Relaxed structures: InGa4As2Sb3

In InGa4As2Sb3, one Sb atom in 9 (site 3 of 3) was replaced by P, Ge or Se. All runs used one cell of 30 atoms, in which the atoms and the lattice relaxed.

InGa4As2Sb3 (R3m), relaxed in r2SCAN:
{"group": "R3m", "cell": {"a": 4.271, "c": 52.314}, "sites": [["As", "3a", 0, 0, 0.5551], ["As", "3a", 0, 0, 0.9493], ["Ga", "3a", 0, 0, 0.3978], ["Ga", "3a", 0, 0, 0.6021], ["Ga", "3a", 0, 0, 0.7992], ["Ga", "3a", 0, 0, 0.9963], ["In", "3a", 0, 0, 0.2043], ["Sb", "3a", 0, 0, 0.1501], ["Sb", "3a", 0, 0, 0.3472], ["Sb", "3a", 0, 0, 0.7486]]}

P substituting for Sb (site 3 of 3) in InGa4As2Sb3 (R3m), 1 in 9, relaxed in r2SCAN:
30
Lattice="-0.0001 7.3389 0 6.3556 -3.6695 0 -2.1184 -1.223 -17.3104" pbc="T T T"
Sb 4.246 -2.451 -16.569
Sb 2.119 1.233 -16.569
Sb -0.009 4.888 -16.583
Ga 4.247 -2.452 -13.927
Ga 2.119 1.234 -13.927
Ga -0.01 4.887 -13.938
Sb 0.021 -0.014 -12.997
Sb 4.218 -0.011 -12.997
Sb 2.117 3.694 -12.997
Ga 0.158 -0.093 -10.345
Ga 4.08 -0.091 -10.343
Ga 2.117 3.853 -10.345
P 2.119 -1.223 -9.527
Sb 0 2.445 -9.519
Sb 4.236 2.447 -9.519
In 2.118 -1.223 -6.9
In 0.001 2.446 -6.713
In 4.237 2.448 -6.713
As 4.208 -2.428 -5.845
As 2.12 1.188 -5.845
As 0.028 4.909 -5.846
Ga 4.216 -2.432 -3.389
Ga 2.121 1.198 -3.389
Ga 0.018 4.903 -3.389
As -0.011 0.006 -2.658
As 2.118 3.657 -2.658
As 4.248 0.006 -2.64
Ga -0.005 0.003 -0.205
Ga 4.242 0.003 -0.179
Ga 2.119 3.664 -0.205

P substituting for Sb (site 3 of 3) in InGa4As2Sb3 (R3m), 1 in 9, relaxed in PBEsol (doubtful: it relaxed to a cell whose proportions differ from the given one's by over 8%):
30
Lattice="-0.0001 7.3153 0 6.3352 -3.6578 0 -2.1116 -1.2191 -17.2556" pbc="T T T"
Sb 4.234 -2.444 -16.513
Sb 2.112 1.231 -16.513
Sb -0.01 4.871 -16.531
Ga 4.234 -2.444 -13.881
Ga 2.112 1.231 -13.881
Ga -0.01 4.871 -13.895
Sb 0.021 -0.014 -12.951
Sb 2.11 3.683 -12.951
Sb 4.205 -0.011 -12.95
Ga 0.159 -0.094 -10.307
Ga 4.065 -0.092 -10.306
Ga 2.11 3.842 -10.307
P 2.112 -1.219 -9.492
Sb 0 2.437 -9.488
Sb 4.222 2.439 -9.488
In 2.111 -1.22 -6.883
In 0.001 2.437 -6.695
In 4.223 2.44 -6.695
As 4.193 -2.419 -5.83
As 2.113 1.183 -5.83
As 0.029 4.894 -5.831
Ga 4.203 -2.424 -3.375
Ga 2.114 1.194 -3.375
Ga 0.018 4.887 -3.376
As -0.012 0.007 -2.658
As 2.112 3.644 -2.658
As 4.235 0.007 -2.636
Ga -0.005 0.003 -0.21
Ga 4.229 0.003 -0.179
Ga 2.112 3.651 -0.21

Ge substituting for Sb (site 3 of 3) in InGa4As2Sb3 (R3m), 1 in 9, relaxed in r2SCAN:
30
Lattice="-0.0005 7.3445 0 6.3602 -3.6727 0 -2.12 -1.224 -17.4091" pbc="T T T"
Sb 4.242 -2.45 -16.667
Sb 2.12 1.226 -16.667
Sb -0.003 4.895 -16.672
Ga 4.237 -2.447 -14.024
Ga 2.12 1.22 -14.024
Ga 0.003 4.898 -14.028
Sb 0.001 -0.001 -13.067
Sb 4.239 -0.001 -13.067
Sb 2.119 3.674 -13.067
Ga 0.129 -0.075 -10.405
Ga 4.111 -0.075 -10.404
Ga 2.12 3.821 -10.405
Ge 2.12 -1.224 -9.566
Sb 0 2.448 -9.578
Sb 4.24 2.448 -9.578
In 2.12 -1.224 -6.927
In 0 2.448 -6.75
In 4.24 2.448 -6.75
As 4.213 -2.432 -5.855
As 2.12 1.192 -5.855
As 0.026 4.912 -5.855
Ga 4.232 -2.444 -3.412
Ga 2.12 1.215 -3.412
Ga 0.007 4.9 -3.412
As -0.004 0.002 -2.664
As 4.244 0.002 -2.66
As 2.12 3.668 -2.664
Ga -0.001 0.001 -0.216
Ga 4.242 0.001 -0.21
Ga 2.12 3.67 -0.216

Ge substituting for Sb (site 3 of 3) in InGa4As2Sb3 (R3m), 1 in 9, relaxed in PBEsol (doubtful: it relaxed to a cell whose proportions differ from the given one's by over 8%):
30
Lattice="-0.0007 7.3226 0.0002 6.3412 -3.6619 0.0002 -2.1141 -1.2205 -17.35" pbc="T T T"
Sb 4.229 -2.443 -16.609
Sb 2.113 1.222 -16.609
Sb -0.004 4.88 -16.613
Ga 4.223 -2.439 -13.975
Ga 2.113 1.215 -13.975
Ga 0.004 4.884 -13.978
Sb -0.001 -0.001 -13.017
Sb 4.228 0 -13.017
Sb 2.112 3.66 -13.017
Ga 0.128 -0.074 -10.366
Ga 4.1 -0.074 -10.365
Ga 2.113 3.808 -10.365
Ge 2.113 -1.221 -9.529
Sb -0.001 2.44 -9.547
Sb 4.226 2.44 -9.547
In 2.114 -1.221 -6.901
In 0 2.441 -6.732
In 4.227 2.441 -6.732
As 4.2 -2.425 -5.84
As 2.114 1.189 -5.84
As 0.026 4.897 -5.84
Ga 4.221 -2.437 -3.397
Ga 2.114 1.212 -3.397
Ga 0.006 4.885 -3.397
As -0.004 0.002 -2.662
As 4.231 0.001 -2.658
As 2.113 3.657 -2.662
Ga -0.001 0.001 -0.217
Ga 4.229 0.001 -0.211
Ga 2.113 3.659 -0.217

Se substituting for Sb (site 3 of 3) in InGa4As2Sb3 (R3m), 1 in 9, relaxed in r2SCAN:
30
Lattice="0.0035 7.3897 -0.0015 6.4014 -3.6919 -0.0015 -2.1287 -1.229 -17.4451" pbc="T T T"
Sb 4.28 -2.459 -16.73
Sb 2.143 1.243 -16.73
Sb 0.005 4.928 -16.733
Ga 4.285 -2.464 -14.081
Ga 2.141 1.249 -14.081
Ga -0.004 4.923 -14.085
Sb 0.026 -0.008 -13.155
Sb 4.258 -0.004 -13.157
Sb 2.142 3.722 -13.157
Ga 0.038 -0.019 -10.509
Ga 4.235 -0.017 -10.511
Ga 2.139 3.738 -10.511
Se 2.136 -1.229 -9.609
Sb 0.007 2.467 -9.561
Sb 4.276 2.468 -9.562
In 2.13 -1.233 -6.76
In 0.001 2.463 -6.73
In 4.269 2.465 -6.731
As 4.263 -2.457 -5.847
As 2.136 1.227 -5.847
As 0.005 4.928 -5.845
Ga 4.257 -2.454 -3.365
Ga 2.136 1.22 -3.365
Ga 0.012 4.932 -3.364
As 0 0.002 -2.667
As 4.272 0.004 -2.659
As 2.138 3.695 -2.669
Ga 0 0.001 -0.21
Ga 4.27 0.003 -0.196
Ga 2.137 3.695 -0.211

Se substituting for Sb (site 3 of 3) in InGa4As2Sb3 (R3m), 1 in 9, relaxed in PBEsol (doubtful: it relaxed to a cell whose proportions differ from the given one's by over 8%):
30
Lattice="0.0036 7.3637 -0.0018 6.3789 -3.6787 -0.0018 -2.1202 -1.2241 -17.3873" pbc="T T T"
Sb 4.268 -2.45 -16.671
Sb 2.137 1.24 -16.671
Sb 0.006 4.911 -16.678
Ga 4.273 -2.456 -14.032
Ga 2.135 1.247 -14.032
Ga -0.004 4.905 -14.038
Sb 0.028 -0.008 -13.109
Sb 4.243 -0.004 -13.11
Sb 2.135 3.711 -13.11
Ga 0.044 -0.022 -10.471
Ga 4.215 -0.02 -10.472
Ga 2.132 3.732 -10.472
Se 2.13 -1.224 -9.57
Sb 0.007 2.458 -9.528
Sb 4.261 2.46 -9.529
In 2.123 -1.228 -6.746
In 0.001 2.454 -6.712
In 4.255 2.457 -6.714
As 4.248 -2.448 -5.832
As 2.129 1.222 -5.832
As 0.005 4.911 -5.83
Ga 4.241 -2.444 -3.355
Ga 2.129 1.214 -3.355
Ga 0.013 4.915 -3.354
As -0.001 0.003 -2.664
As 4.259 0.005 -2.653
As 2.131 3.68 -2.666
Ga 0 0.002 -0.21
Ga 4.256 0.003 -0.193
Ga 2.13 3.682 -0.212
